Relaxed structures: Ti4Nb3Pt2

Films of Ti4Nb3Pt2 were cut with (0001) or (10-10) faces. Each has the bulk's composition, and bare surfaces. Indices refer to the conventional cell of the ordered crystal (P-3m1). The in-plane lattice was held at the bulk's, and all atoms relaxed.

Ti4Nb3Pt2 (P-3m1), relaxed in r2SCAN+SOC:
{"group": "P-3m1", "cell": {"a": 4.45, "c": 8.485}, "sites": [["Nb", "1a", 0, 0, 0], ["Nb", "2d", "1/3", "2/3", 0.5532], ["Pt", "2d", "1/3", "2/3", 0.222], ["Ti", "2c", 0, 0, 0.326], ["Ti", "2d", "1/3", "2/3", 0.8964]]}

The (0001) surface of Ti4Nb3Pt2 (P-3m1), 8.4 Å film, relaxed in r2SCAN:
9
Lattice="4.4502 0 0 -2.2251 3.854 0 0 0 20.5004" pbc="T T F"
Nb 2.225 1.285 6.646
Ti 0 0 7.702
Pt 0 2.569 8.341
Ti 2.225 1.285 9.331
Nb 0 0 10.25
Ti 0 2.569 11.169
Pt 2.225 1.285 12.159
Ti 0 0 12.799
Nb 0 2.569 13.854

The (0001) surface of Ti4Nb3Pt2 (P-3m1), 8.4 Å film, relaxed in PBEsol:
9
Lattice="4.4227 0 0 -2.2113 3.8301 0 0 0 20.5004" pbc="T T F"
Nb 2.211 1.277 6.73
Ti 0 0 7.727
Pt 0 2.553 8.308
Ti 2.211 1.277 9.368
Nb 0 0 10.25
Ti 0 2.553 11.133
Pt 2.211 1.277 12.193
Ti 0 0 12.774
Nb 0 2.553 13.77

The (0001) surface of Ti4Nb3Pt2 (P-3m1), 8.4 Å film, relaxed in r2SCAN+SOC:
9
Lattice="4.4502 0 0 -2.2251 3.854 0 0 0 20.5004" pbc="T T F"
Nb 2.225 1.285 6.651
Ti 0 0 7.703
Pt 0 2.569 8.343
Ti 2.225 1.285 9.332
Nb 0 0 10.25
Ti 0 2.569 11.168
Pt 2.225 1.285 12.157
Ti 0 0 12.797
Nb 0 2.569 13.85

The (10-10) surface of Ti4Nb3Pt2 (P-3m1), 7.7 Å film, relaxed in r2SCAN:
18
Lattice="4.4502 0 0 0 8.4949 0 0 0 19.3835" pbc="T T F"
Nb 0 4.532 6.574
Ti 0 7.497 6.569
Pt 0 1.785 6.75
Ti 2.225 2.85 7.669
Nb 2.225 8.475 7.693
Ti 2.225 5.721 7.78
Nb 0 3.78 9.034
Ti 0 0.821 9.084
Pt 0 6.601 9.067
Pt 2.225 1.894 10.317
Nb 2.225 4.715 10.349
Ti 2.225 7.674 10.299
Ti 0 2.774 11.603
Nb 0 0.02 11.69
Ti 0 5.645 11.715
Pt 2.225 6.71 12.634
Ti 2.225 0.998 12.814
Nb 2.225 3.963 12.81

The (10-10) surface of Ti4Nb3Pt2 (P-3m1), 7.7 Å film, relaxed in PBEsol:
18
Lattice="4.4227 0 0 0 8.3985 0 0 0 19.3835" pbc="T T F"
Nb 0 4.483 6.607
Ti 0 7.415 6.583
Pt 0 1.762 6.763
Ti 2.211 2.811 7.684
Nb 2.211 8.381 7.708
Ti 2.211 5.653 7.785
Nb 0 3.729 9.048
Ti 0 0.81 9.094
Pt 0 6.519 9.062
Pt 2.211 1.88 10.321
Nb 2.211 4.669 10.335
Ti 2.211 7.588 10.289
Ti 0 2.745 11.599
Nb 0 0.017 11.675
Ti 0 5.587 11.7
Pt 2.211 6.636 12.621
Ti 2.211 0.983 12.8
Nb 2.211 3.915 12.777

The (10-10) surface of Ti4Nb3Pt2 (P-3m1), 7.7 Å film, relaxed in r2SCAN+SOC:
18
Lattice="4.4502 0 0 0 8.4856 0 0 0 19.3835" pbc="T T F"
Nb 0 4.525 6.571
Ti 0 7.503 6.568
Pt 0 1.787 6.754
Ti 2.225 2.842 7.666
Nb 2.225 8.47 7.695
Ti 2.225 5.717 7.776
Nb 0 3.777 9.035
Ti 0 0.828 9.085
Pt 0 6.598 9.064
Pt 2.225 1.888 10.32
Nb 2.225 4.709 10.348
Ti 2.225 7.658 10.298
Ti 0 2.769 11.607
Nb 0 0.015 11.688
Ti 0 5.643 11.717
Pt 2.225 6.698 12.63
Ti 2.225 0.983 12.815
Nb 2.225 3.961 12.812
